Relaxed structures: Pd6AuZn2

Films of Pd6AuZn2 were cut with (001) or (010) faces. Each has the bulk's composition, and bare surfaces. Indices refer to the conventional cell of the ordered crystal (Fmmm). On the tetragonal axes of the simpler crystal in which Zn and Au aren't told apart, (001) is of the type {110} and (010) is of the type {001}. The in-plane lattice was held at the bulk's, and all atoms relaxed.

Pd6AuZn2 (Fmmm), relaxed in PBEsol:
{"group": "Fmmm", "cell": {"a": 3.981, "b": 10.93, "c": 11.998}, "sites": [["Au", "4a", 0, 0, 0], ["Pd", "8h", 0, 0.1676, 0.5], ["Pd", "16m", 0, 0.1604, 0.171], ["Zn", "8i", 0, 0, 0.337]]}

The (001) surface of Pd6AuZn2 (Fmmm), 12.0 Å film, relaxed in r2SCAN:
18
Lattice="4.0813 0 0 -2.0406 5.3274 0 0 0 23.1031" pbc="T T F"
Pd 2.041 1.682 6.387
Pd 0 3.646 6.387
Zn 0 0 6.513
Au 2.041 0 8.478
Pd 0 1.793 8.48
Pd 2.041 3.534 8.48
Zn 0 0 10.462
Pd 2.041 1.681 10.599
Pd 0 3.647 10.599
Pd 0 1.681 12.504
Pd 2.041 3.647 12.504
Zn 2.041 0 12.641
Au 0 0 14.625
Pd 2.041 1.793 14.624
Pd 0 3.534 14.624
Zn 2.041 0 16.59
Pd 0 1.682 16.716
Pd 2.041 3.646 16.716

The (001) surface of Pd6AuZn2 (Fmmm), 12.0 Å film, relaxed in PBEsol:
18
Lattice="3.9807 0 0 -1.9904 5.4648 0 0 0 23.1031" pbc="T T F"
Pd 1.99 1.756 6.527
Pd 0 3.709 6.527
Zn 0 0 6.608
Au 1.99 0 8.548
Pd 0 1.835 8.55
Pd 1.99 3.63 8.55
Zn 0 0 10.504
Pd 1.99 1.748 10.607
Pd 0 3.717 10.607
Pd 0 1.748 12.496
Pd 1.99 3.717 12.496
Zn 1.99 0 12.599
Au 0 0 14.555
Pd 1.99 1.835 14.553
Pd 0 3.63 14.553
Zn 1.99 0 16.496
Pd 0 1.756 16.576
Pd 1.99 3.709 16.576

The (010) surface of Pd6AuZn2 (Fmmm), 10.9 Å film, relaxed in r2SCAN:
18
Lattice="6.4772 -0.001 0 -1.2852 3.8736 0 0 0 22.1274" pbc="T T F"
Pd 0 0 6.612
Pd 3.79 1.257 6.775
Pd 1.402 2.615 6.775
Zn 1.858 0.617 8.397
Au -0.643 1.937 8.387
Zn 3.334 3.256 8.397
Pd 3.821 1.268 10.086
Pd 1.371 2.605 10.086
Pd 0 0 10.196
Pd -0.643 1.937 11.932
Pd 2.014 0.668 12.042
Pd 3.178 3.205 12.042
Au 0 0 13.741
Zn 3.976 1.319 13.731
Zn 1.216 2.553 13.731
Pd 2.045 0.678 15.353
Pd 3.147 3.194 15.353
Pd -0.643 1.937 15.516

The (010) surface of Pd6AuZn2 (Fmmm), 10.9 Å film, relaxed in PBEsol:
18
Lattice="6.3204 0 0 -1.2536 3.7782 0 0 0 22.1274" pbc="T T F"
Pd 0 0 6.499
Pd 3.718 1.233 6.633
Pd 1.349 2.545 6.633
Zn 1.834 0.609 8.327
Au -0.627 1.889 8.319
Zn 3.233 3.17 8.327
Pd 3.744 1.242 10.086
Pd 1.323 2.536 10.086
Pd 0 0 10.173
Pd 1.95 0.647 12.042
Pd -0.627 1.889 11.955
Pd 3.117 3.131 12.042
Au 0 0 13.808
Zn 3.859 1.281 13.8
Zn 1.207 2.498 13.8
Pd 1.976 0.656 15.495
Pd 3.091 3.123 15.495
Pd -0.627 1.889 15.628
